Relaxed structures: NaAuH2O2

In NaAuH2O2, every Na atom was replaced by Li, K or Cu. Each began in the structure of NaAuH2O2, and the atoms and the lattice relaxed within its symmetry.

KAuH2O2 (Pm), unstable to distortion according to a learned potential, relaxed in PBEsol (VASP) (doubtful):
{"group": "Pm", "cell": {"a": 3.053, "b": 4.137, "c": 6.243, "beta": 102.33}, "sites": [["Au", "1a", 0.5586, 0, 0.7189], ["H", "1a", 0.0057, 0, 0.3786], ["H", "1b", 0.1336, 0.5, 0.6844], ["K", "1b", 0.1607, 0.5, 0.1579], ["O", "1a", 0.6837, 0, 0.3091], ["O", "1b", 0.4577, 0.5, 0.7511]]}

CuAuH2O2 (Pm), held on the lattice of NaAuH2O2, relaxed in PBEsol (VASP):
{"group": "Pm", "cell": {"a": 3.128, "b": 3.59, "c": 5.877, "beta": 102.0}, "sites": [["Au", "1a", 0.1986, 0, 0.8948], ["Cu", "1b", 0.9584, 0.5, 0.1493], ["H", "1a", 0.6206, 0, 0.3654], ["H", "1b", 0.0222, 0.5, 0.5786], ["O", "1a", 0.9032, 0, 0.3146], ["O", "1b", 0.2969, 0.5, 0.6973]]}
